Relaxed structures: RuO2

The amount of Co in RuO2 was varied, by putting it in place of one Ru atom in cells of 24 and 12 atoms. In each cell the atoms and the lattice relaxed.

RuO2 (P42/mnm), relaxed in r2SCAN+SOC (our DFT code):
{"group": "P4_2/mnm", "cell": {"a": 4.481, "c": 3.107}, "sites": [["O", "4f", 0.1946, 0.8054, 0.5], ["Ru", "2a", 0, 0, 0]]}

RuO2 (P42/mnm), relaxed in AM05 (SIESTA):
{"group": "P4_2/mnm", "cell": {"a": 4.472, "c": 3.098}, "sites": [["O", "4f", 0.1936, 0.8064, 0.5], ["Ru", "2a", 0, 0, 0]]}

Co substituting for Ru in RuO2 (P42/mnm), 12.5% Co, relaxed in r2SCAN (our DFT code):
{"group": "Immm", "cell": {"a": 6.294, "b": 6.312, "c": 12.29}, "sites": [["Co", "2a", 0, 0, 0], ["O", "4g", 0, 0.3025, 0], ["O", "4h", 0, 0.3024, 0.5], ["O", "8l", 0, 0.3053, 0.249], ["O", "8m", 0.1938, 0, 0.3734], ["O", "8m", 0.194, 0, 0.1208], ["Ru", "2c", 0, 0, 0.5], ["Ru", "4i", 0, 0, 0.2451], ["Ru", "4j", 0, 0.5, 0.1239], ["Ru", "4j", 0, 0.5, 0.3763]]}

Co substituting for Ru in RuO2 (P42/mnm), 12.5% Co, relaxed in PBEsol (our DFT code):
{"group": "Immm", "cell": {"a": 6.277, "b": 6.296, "c": 12.227}, "sites": [["Co", "2a", 0, 0, 0], ["O", "4g", 0, 0.3015, 0], ["O", "4h", 0, 0.302, 0.5], ["O", "8l", 0, 0.3067, 0.2489], ["O", "8m", 0.1928, 0, 0.3733], ["O", "8m", 0.1937, 0, 0.1212], ["Ru", "2c", 0, 0, 0.5], ["Ru", "4i", 0, 0, 0.2452], ["Ru", "4j", 0, 0.5, 0.1235], ["Ru", "4j", 0, 0.5, 0.3768]]}

Co substituting for Ru in RuO2 (P42/mnm), 12.5% Co, relaxed in r2SCAN+SOC (our DFT code):
{"group": "Immm", "cell": {"a": 6.295, "b": 6.314, "c": 12.291}, "sites": [["Co", "2a", 0, 0, 0], ["O", "4g", 0, 0.3026, 0], ["O", "4h", 0, 0.3026, 0.5], ["O", "8l", 0, 0.3053, 0.249], ["O", "8m", 0.1937, 0, 0.3734], ["O", "8m", 0.1939, 0, 0.1208], ["Ru", "2c", 0, 0, 0.5], ["Ru", "4i", 0, 0, 0.2451], ["Ru", "4j", 0, 0.5, 0.1239], ["Ru", "4j", 0, 0.5, 0.3763]]}

Co substituting for Ru in RuO2 (P42/mnm), 12.5% Co, relaxed in HSE06 (our DFT code):
{"group": "Immm", "cell": {"a": 6.243, "b": 6.277, "c": 12.257}, "sites": [["Co", "2a", 0, 0, 0], ["O", "4g", 0, 0.3039, 0], ["O", "4h", 0, 0.3014, 0.5], ["O", "8l", 0, 0.304, 0.2485], ["O", "8m", 0.1957, 0, 0.3736], ["O", "8m", 0.1959, 0, 0.121], ["Ru", "2c", 0, 0, 0.5], ["Ru", "4i", 0, 0, 0.2457], ["Ru", "4j", 0, 0.5, 0.1238], ["Ru", "4j", 0, 0.5, 0.3756]]}

Co substituting for Ru in RuO2 (P42/mnm), 12.5% Co, relaxed in AM05 (SIESTA):
{"group": "Immm", "cell": {"a": 6.287, "b": 6.305, "c": 12.251}, "sites": [["Co", "2a", 0, 0, 0], ["O", "4g", 0, 0.3021, 0], ["O", "4h", 0, 0.3025, 0.5], ["O", "8l", 0, 0.3069, 0.249], ["O", "8m", 0.1925, 0, 0.3734], ["O", "8m", 0.1936, 0, 0.1214], ["Ru", "2c", 0, 0, 0.5], ["Ru", "4i", 0, 0, 0.2454], ["Ru", "4j", 0, 0.5, 0.1236], ["Ru", "4j", 0, 0.5, 0.3768]]}

Co substituting for Ru in RuO2 (P42/mnm), 25% Co, relaxed in r2SCAN (our DFT code):
{"group": "Immm", "cell": {"a": 6.074, "b": 6.242, "c": 6.294}, "sites": [["Co", "2a", 0, 0, 0], ["O", "4i", 0, 0, 0.3031], ["O", "4j", 0, 0.5, 0.1976], ["O", "8n", 0.243, 0.1926, 0], ["Ru", "2b", 0, 0.5, 0.5], ["Ru", "4f", 0.25, 0, 0.5]]}

Co substituting for Ru in RuO2 (P42/mnm), 25% Co, relaxed in PBEsol (our DFT code):
{"group": "Immm", "cell": {"a": 6.041, "b": 6.225, "c": 6.287}, "sites": [["Co", "2a", 0, 0, 0], ["O", "4i", 0, 0, 0.3039], ["O", "4j", 0, 0.5, 0.1978], ["O", "8n", 0.2435, 0.1919, 0], ["Ru", "2b", 0, 0.5, 0.5], ["Ru", "4f", 0.249, 0.5, 0]]}

Co substituting for Ru in RuO2 (P42/mnm), 25% Co, relaxed in LDA (VASP):
{"group": "Immm", "cell": {"a": 6.018, "b": 6.175, "c": 6.224}, "sites": [["Co", "2a", 0, 0, 0], ["O", "4i", 0, 0, 0.301], ["O", "4j", 0, 0.5, 0.1955], ["O", "8n", 0.2435, 0.1913, 0], ["Ru", "2b", 0, 0.5, 0.5], ["Ru", "4f", 0.2495, 0, 0.5]]}

Co substituting for Ru in RuO2 (P42/mnm), 25% Co, relaxed in r2SCAN+SOC (our DFT code):
{"group": "Immm", "cell": {"a": 6.073, "b": 6.243, "c": 6.295}, "sites": [["Co", "2a", 0, 0, 0], ["O", "4i", 0, 0, 0.3033], ["O", "4j", 0, 0.5, 0.1978], ["O", "8n", 0.2429, 0.1926, 0], ["Ru", "2b", 0, 0.5, 0.5], ["Ru", "4f", 0.25, 0.5, 0]]}

Co substituting for Ru in RuO2 (P42/mnm), 25% Co, relaxed in HSE06 (our DFT code):
{"group": "Immm", "cell": {"a": 6.062, "b": 6.193, "c": 6.259}, "sites": [["Co", "2a", 0, 0, 0], ["O", "4i", 0, 0, 0.3035], ["O", "4j", 0, 0.5, 0.1976], ["O", "8n", 0.2435, 0.1949, 0], ["Ru", "2b", 0, 0.5, 0.5], ["Ru", "4f", 0.249, 0, 0.5]]}

Co substituting for Ru in RuO2 (P42/mnm), 25% Co, relaxed in AM05 (SIESTA):
{"group": "Immm", "cell": {"a": 6.054, "b": 6.237, "c": 6.293}, "sites": [["Co", "2a", 0, 0, 0], ["O", "4i", 0, 0, 0.3036], ["O", "4j", 0, 0.5, 0.1969], ["O", "8n", 0.2439, 0.1917, 0], ["Ru", "2b", 0, 0.5, 0.5], ["Ru", "4f", 0.2494, 0.5, 0]]}
